Computed properties of Cd2BiAsSe6 (P31m)

Cd2BiAsSe6 was built from Cd2SbPTe6 (Cm; itself made from ZnPS3 by substitution) by replacing Sb by Bi, then replacing P by As, then replacing Te by Se.

How was it computed?
Quantum ESPRESSO relaxed the cell in PBE, with GBRV 1.5 ultrasoft PBE pseudopotentials, cutoffs of 45 Ry for the orbitals and 360 Ry for the density, and Gaussian smearing of 0.1 eV. A copy was also relaxed with the machine-learned potential PET-OMat-S.

Computing times, on virtual CPUs of a shared server
Method | k-points | One run
PBE (Quantum ESPRESSO) | 5×5×5 | 2.8 min on 4 CPUs
r2SCAN (GPAW) | 5×5×5 | not given
HSE06 (VASP) | 3×3×3 | not given
PET-OMat-S | n/a | under 1 s on 1 CPU
One run is the wall time to compute the 10-atom cell from scratch, at fixed geometry with those k-points, plus any analysis of its bands, orbitals and charges, which differs between methods.

A machine-learned potential finds that this structure, once disturbed, distorts and gains at least 79 meV per atom. The density of states is a broadened average over interpolated bands, and can be 20% or more from the value at the Fermi level itself.

Where are the atoms?
The crystal is trigonal (P31m). Its primitive cell in extended XYZ format, in Å:
10
Lattice="3.3022 -5.807 0.5794 3.3022 5.807 0.5794 -1.2042 0 6.8626" pbc="T T T"
As -0.122 0 0.693
Cd 3.236 -1.936 0.955
Cd 3.236 1.936 0.955
Bi -0.758 0 4.321
Se 1.051 -3.483 5.643
Se 0.686 1.802 2.113
Se 4.216 0 2.732
Se 1.714 0 5.759
Se 0.686 -1.802 2.113
Se 1.051 3.483 5.643

What is known of its stability?
At 0 K, PET-OMat-S finds a vibration that is very soft or unstable.

What does the calculation predict?
Method | Formation energy (eV/atom) | Volume per atom (Å³) | Bulk modulus (GPa) | Density of states at E_F (states/eV per atom)
PBE | −0.176 | 27.13 | n/a | 0.68
PET-OMat-S | −0.179 | 27.13 | 25 | n/a

It has no band gap in PBE, and the states at the Fermi level are mainly Se p.